Relaxed structures: Sc4NS

In Sc4NS, one S atom in 6 was replaced by C, P or Br. All runs used one cell of 36 atoms, in which the atoms and the lattice relaxed.

Sc4NS (C2/m), relaxed in PBEsol:
{"group": "C2/m", "cell": {"a": 10.847, "b": 3.349, "c": 5.985, "beta": 100.07}, "sites": [["N", "2a", 0, 0, 0], ["S", "2d", 0, 0.5, 0.5], ["Sc", "4i", 0.1156, 0.5, 0.8964], ["Sc", "4i", 0.1248, 0, 0.334]]}

Sc4NS (C2/m), relaxed in HSE06:
{"group": "C2/m", "cell": {"a": 10.943, "b": 3.364, "c": 6.043, "beta": 99.43}, "sites": [["N", "2a", 0, 0, 0], ["S", "2d", 0, 0.5, 0.5], ["Sc", "4i", 0.1152, 0.5, 0.8943], ["Sc", "4i", 0.1237, 0, 0.3307]]}

Sc4NS (C2/m), relaxed in HISS:
{"group": "C2/m", "cell": {"a": 10.929, "b": 3.336, "c": 6.066, "beta": 98.15}, "sites": [["N", "2a", 0, 0, 0], ["S", "2d", 0, 0.5, 0.5], ["Sc", "4i", 0.1144, 0.5, 0.8886], ["Sc", "4i", 0.1243, 0, 0.3253]]}

C substituting for S in Sc4NS (C2/m), 1 in 6, relaxed in r2SCAN:
{"group": "C2/m", "cell": {"a": 14.795, "b": 10.104, "c": 10.985, "beta": 127.35}, "sites": [["C", "2b", 0, 0.5, 0], ["N", "4i", 0.2489, 0, 0.2512], ["N", "8j", 0.2473, 0.3346, 0.2467], ["S", "2c", 0, 0, 0.5], ["S", "4g", 0, 0.1663, 0], ["S", "4h", 0, 0.3313, 0.5], ["Sc", "4i", 0.0818, 0, 0.2088], ["Sc", "4i", 0.0827, 0.5, 0.7054], ["Sc", "4i", 0.1819, 0.5, 0.0714], ["Sc", "4i", 0.2001, 0, 0.586], ["Sc", "8j", 0.073, 0.3456, 0.191], ["Sc", "8j", 0.085, 0.1658, 0.7104], ["Sc", "8j", 0.1977, 0.1655, 0.0824], ["Sc", "8j", 0.1993, 0.3315, 0.5825]]}

C substituting for S in Sc4NS (C2/m), 1 in 6, relaxed in PBEsol:
{"group": "C2/m", "cell": {"a": 14.621, "b": 10.007, "c": 10.866, "beta": 127.24}, "sites": [["C", "2b", 0, 0.5, 0], ["N", "4i", 0.249, 0, 0.2512], ["N", "8j", 0.2472, 0.3346, 0.2466], ["S", "2c", 0, 0, 0.5], ["S", "4g", 0, 0.1661, 0], ["S", "4h", 0, 0.3312, 0.5], ["Sc", "4i", 0.0815, 0, 0.2087], ["Sc", "4i", 0.0823, 0.5, 0.705], ["Sc", "4i", 0.182, 0.5, 0.0709], ["Sc", "4i", 0.2001, 0, 0.5861], ["Sc", "8j", 0.0726, 0.3454, 0.191], ["Sc", "8j", 0.0843, 0.1658, 0.7101], ["Sc", "8j", 0.1978, 0.166, 0.0824], ["Sc", "8j", 0.1993, 0.3314, 0.5825]]}

C substituting for S in Sc4NS (C2/m), 1 in 6, relaxed in HSE06:
{"group": "C2/m", "cell": {"a": 14.808, "b": 10.061, "c": 10.966, "beta": 127.46}, "sites": [["C", "2b", 0, 0.5, 0], ["N", "4i", 0.2489, 0, 0.2513], ["N", "8j", 0.2473, 0.3345, 0.2468], ["S", "2c", 0, 0, 0.5], ["S", "4g", 0, 0.1663, 0], ["S", "4h", 0, 0.3312, 0.5], ["Sc", "4i", 0.0821, 0, 0.2086], ["Sc", "4i", 0.0831, 0.5, 0.705], ["Sc", "4i", 0.1816, 0.5, 0.0714], ["Sc", "4i", 0.1994, 0, 0.5855], ["Sc", "8j", 0.0738, 0.3455, 0.1911], ["Sc", "8j", 0.0855, 0.1658, 0.71], ["Sc", "8j", 0.1973, 0.1649, 0.0824], ["Sc", "8j", 0.1987, 0.3318, 0.5821]]}

C substituting for S in Sc4NS (C2/m), 1 in 6, relaxed in HISS:
{"group": "C2/m", "cell": {"a": 14.982, "b": 10.002, "c": 10.943, "beta": 127.88}, "sites": [["C", "2b", 0, 0.5, 0], ["N", "4i", 0.2488, 0, 0.2515], ["N", "8j", 0.2474, 0.3344, 0.2469], ["S", "2c", 0, 0, 0.5], ["S", "4g", 0, 0.1661, 0], ["S", "4h", 0, 0.3312, 0.5], ["Sc", "4i", 0.0844, 0, 0.2117], ["Sc", "4i", 0.0855, 0.5, 0.7077], ["Sc", "4i", 0.1797, 0.5, 0.0702], ["Sc", "4i", 0.1971, 0, 0.5839], ["Sc", "8j", 0.0759, 0.3457, 0.1931], ["Sc", "8j", 0.088, 0.1659, 0.7126], ["Sc", "8j", 0.1951, 0.1646, 0.081], ["Sc", "8j", 0.1962, 0.3321, 0.5797]]}

P substituting for S in Sc4NS (C2/m), 1 in 6, relaxed in r2SCAN:
{"group": "C2/m", "cell": {"a": 14.904, "b": 10.164, "c": 10.978, "beta": 126.72}, "sites": [["N", "4i", 0.2495, 0.5, 0.7504], ["N", "8j", 0.2486, 0.1673, 0.7481], ["P", "2b", 0, 0.5, 0], ["S", "2c", 0, 0, 0.5], ["S", "4g", 0, 0.1655, 0], ["S", "4h", 0, 0.3343, 0.5], ["Sc", "4i", 0.0837, 0.5, 0.7103], ["Sc", "4i", 0.0847, 0, 0.209], ["Sc", "4i", 0.1976, 0, 0.582], ["Sc", "4i", 0.1995, 0.5, 0.0845], ["Sc", "8j", 0.0833, 0.1669, 0.7073], ["Sc", "8j", 0.0845, 0.3319, 0.2087], ["Sc", "8j", 0.1975, 0.3341, 0.5825], ["Sc", "8j", 0.198, 0.1672, 0.0826]]}

P substituting for S in Sc4NS (C2/m), 1 in 6, relaxed in PBEsol:
{"group": "C2/m", "cell": {"a": 14.724, "b": 10.062, "c": 10.851, "beta": 126.57}, "sites": [["N", "4i", 0.2496, 0.5, 0.7505], ["N", "8j", 0.2487, 0.1672, 0.7482], ["P", "2b", 0, 0.5, 0], ["S", "2c", 0, 0, 0.5], ["S", "4g", 0, 0.166, 0], ["S", "4h", 0, 0.3344, 0.5], ["Sc", "4i", 0.0832, 0.5, 0.71], ["Sc", "4i", 0.0839, 0, 0.2084], ["Sc", "4i", 0.1975, 0, 0.5819], ["Sc", "4i", 0.1998, 0.5, 0.0845], ["Sc", "8j", 0.0827, 0.1669, 0.7071], ["Sc", "8j", 0.0842, 0.3319, 0.2091], ["Sc", "8j", 0.1975, 0.3341, 0.5825], ["Sc", "8j", 0.1979, 0.1673, 0.0825]]}

P substituting for S in Sc4NS (C2/m), 1 in 6, relaxed in HSE06:
{"group": "C2/m", "cell": {"a": 14.929, "b": 10.116, "c": 10.96, "beta": 126.86}, "sites": [["N", "4i", 0.2495, 0.5, 0.7504], ["N", "8j", 0.2486, 0.1672, 0.748], ["P", "2b", 0, 0.5, 0], ["S", "2c", 0, 0, 0.5], ["S", "4g", 0, 0.1656, 0], ["S", "4h", 0, 0.3343, 0.5], ["Sc", "4i", 0.0844, 0.5, 0.7098], ["Sc", "4i", 0.0853, 0, 0.2087], ["Sc", "4i", 0.197, 0, 0.5817], ["Sc", "4i", 0.1988, 0.5, 0.0842], ["Sc", "8j", 0.0838, 0.167, 0.707], ["Sc", "8j", 0.0852, 0.332, 0.2087], ["Sc", "8j", 0.1968, 0.3341, 0.5821], ["Sc", "8j", 0.1974, 0.1671, 0.0824]]}

P substituting for S in Sc4NS (C2/m), 1 in 6, relaxed in HISS:
{"group": "C2/m", "cell": {"a": 15.115, "b": 10.045, "c": 10.944, "beta": 127.33}, "sites": [["N", "4i", 0.2495, 0.5, 0.7504], ["N", "8j", 0.2485, 0.1672, 0.7479], ["P", "2b", 0, 0.5, 0], ["S", "2c", 0, 0, 0.5], ["S", "4g", 0, 0.1655, 0], ["S", "4h", 0, 0.3342, 0.5], ["Sc", "4i", 0.0867, 0.5, 0.7125], ["Sc", "4i", 0.0877, 0, 0.2115], ["Sc", "4i", 0.1944, 0, 0.5798], ["Sc", "4i", 0.1963, 0.5, 0.0825], ["Sc", "8j", 0.0862, 0.1669, 0.7098], ["Sc", "8j", 0.0875, 0.3323, 0.2112], ["Sc", "8j", 0.1943, 0.334, 0.5802], ["Sc", "8j", 0.1951, 0.1671, 0.0807]]}

Br substituting for S in Sc4NS (C2/m), 1 in 6, relaxed in r2SCAN:
{"group": "C2/m", "cell": {"a": 15.012, "b": 10.119, "c": 10.967, "beta": 126.52}, "sites": [["Br", "2b", 0, 0.5, 0], ["N", "4i", 0.2494, 0.5, 0.7511], ["N", "8j", 0.2485, 0.1672, 0.7481], ["S", "2c", 0, 0, 0.5], ["S", "4g", 0, 0.169, 0], ["S", "4h", 0, 0.3342, 0.5], ["Sc", "4i", 0.0858, 0, 0.2085], ["Sc", "4i", 0.0858, 0.5, 0.7111], ["Sc", "4i", 0.1955, 0, 0.5787], ["Sc", "4i", 0.2052, 0.5, 0.0881], ["Sc", "8j", 0.0848, 0.1668, 0.7088], ["Sc", "8j", 0.092, 0.3271, 0.222], ["Sc", "8j", 0.1964, 0.3345, 0.5824], ["Sc", "8j", 0.1971, 0.1671, 0.0819]]}

Br substituting for S in Sc4NS (C2/m), 1 in 6, relaxed in PBEsol:
{"group": "C2/m", "cell": {"a": 14.754, "b": 10.043, "c": 10.844, "beta": 126.25}, "sites": [["Br", "2b", 0, 0.5, 0], ["N", "4i", 0.2495, 0.5, 0.751], ["N", "8j", 0.2485, 0.1672, 0.748], ["S", "2c", 0, 0, 0.5], ["S", "4g", 0, 0.1687, 0], ["S", "4h", 0, 0.3343, 0.5], ["Sc", "4i", 0.0839, 0, 0.2072], ["Sc", "4i", 0.0841, 0.5, 0.7096], ["Sc", "4i", 0.1964, 0, 0.5796], ["Sc", "4i", 0.2059, 0.5, 0.0887], ["Sc", "8j", 0.0831, 0.1669, 0.7074], ["Sc", "8j", 0.0899, 0.3273, 0.2198], ["Sc", "8j", 0.1972, 0.3345, 0.5828], ["Sc", "8j", 0.1979, 0.1668, 0.0825]]}

Br substituting for S in Sc4NS (C2/m), 1 in 6, relaxed in HSE06:
{"group": "C2/m", "cell": {"a": 15.1, "b": 10.055, "c": 10.938, "beta": 126.8}, "sites": [["Br", "2b", 0, 0.5, 0], ["N", "4i", 0.2492, 0.5, 0.7512], ["N", "8j", 0.2484, 0.1672, 0.7481], ["S", "2c", 0, 0, 0.5], ["S", "4g", 0, 0.1691, 0], ["S", "4h", 0, 0.3343, 0.5], ["Sc", "4i", 0.0868, 0.5, 0.7117], ["Sc", "4i", 0.087, 0, 0.209], ["Sc", "4i", 0.1938, 0, 0.5775], ["Sc", "4i", 0.2035, 0.5, 0.087], ["Sc", "8j", 0.0858, 0.1668, 0.7094], ["Sc", "8j", 0.0934, 0.3271, 0.2226], ["Sc", "8j", 0.1948, 0.3345, 0.5814], ["Sc", "8j", 0.1956, 0.1671, 0.0807]]}

Br substituting for S in Sc4NS (C2/m), 1 in 6, relaxed in HISS:
{"group": "C2/m", "cell": {"a": 15.197, "b": 10.007, "c": 10.936, "beta": 127.15}, "sites": [["Br", "2b", 0, 0.5, 0], ["N", "4i", 0.249, 0.5, 0.7513], ["N", "8j", 0.2484, 0.1671, 0.7482], ["S", "2c", 0, 0, 0.5], ["S", "4g", 0, 0.1692, 0], ["S", "4h", 0, 0.3343, 0.5], ["Sc", "4i", 0.0876, 0.5, 0.713], ["Sc", "4i", 0.0881, 0, 0.2102], ["Sc", "4i", 0.1924, 0, 0.5764], ["Sc", "4i", 0.2022, 0.5, 0.086], ["Sc", "8j", 0.0866, 0.1667, 0.7108], ["Sc", "8j", 0.0944, 0.3269, 0.2243], ["Sc", "8j", 0.1935, 0.3345, 0.5807], ["Sc", "8j", 0.1943, 0.1672, 0.0798]]}
